In2Ga3AlSb2As4 (Cm)

In2Ga3AlSb2As4 was derived from In2Ga3AlAs6 (Cm; itself made from GaAs by substitution) by replacing 33.3% of the As by Sb in an ordered pattern.

Method
The geometry is from r2SCAN (VASP, 450 eV cutoff) under symmetry constraints. Values from PBEsol (VASP) and the machine-learned potential MACE-MPA-0+D3(BJ) follow a separate relaxation.

Computing times, on virtual CPUs of a shared server
Method | k-points | One run
r2SCAN (VASP) | 6×4×6 | not given
r2SCAN (GPAW) | 6×4×6 | 14 min on 8 CPUs
PBEsol (VASP) | 6×4×6 | not given
r2SCAN+rVV10 (VASP) | 6×4×6 | not given
MACE-MPA-0+D3(BJ) | n/a | under 1 s on 1 CPU
One run is the wall time to compute the 12-atom cell from scratch, at fixed geometry with those k-points, plus any analysis of its bands, orbitals and charges, which differs between methods.

Structure
The crystal is monoclinic (Cm). Its primitive cell in POSCAR format:
In2Ga3AlSb2As4
1.0
0.7963 -4.1359 0
0.0083 0.0016 6.9187
-11.1576 -0.0036 -0.006
Al Ga As Sb In
1 3 4 2 2
Direct
0.5603 0.9908 0.1205
0.884 0.9934 0.7681
0.7825 0.4917 0.565
0.1071 0.4902 0.2143
0.5611 0.629 0.1222
0.8843 0.6383 0.7686
0.7821 0.1371 0.5642
0.1054 0.1278 0.2108
0.4448 0.1117 0.8896
0.2219 0.6108 0.4439
0.445 0.518 0.89
0.2214 0.0173 0.4429

Properties
Property | Method and value
Band gap (eV) | r2SCAN gives 0.25, PBEsol gives 0.00
Formation energy (eV/atom) | r2SCAN gives −0.352, PBEsol gives −0.199, MACE-MPA-0+D3(BJ) gives −0.204
Volume per atom (Å³) | r2SCAN gives 26.61, PBEsol gives 26.42, MACE-MPA-0+D3(BJ) gives 26.58
Bulk modulus (GPa) | MACE-MPA-0+D3(BJ) gives 59

The r2SCAN gap is so narrow that the bands may be crossed or inverted.

Stability
At 0 K, MACE-MPA-0+D3(BJ) finds no imaginary vibration in a supercell of 48 atoms. Its r2SCAN energy of mixing from In2Ga3AlAs6 and In2Ga3AlSb6 in the Cm structure is +16 meV/atom.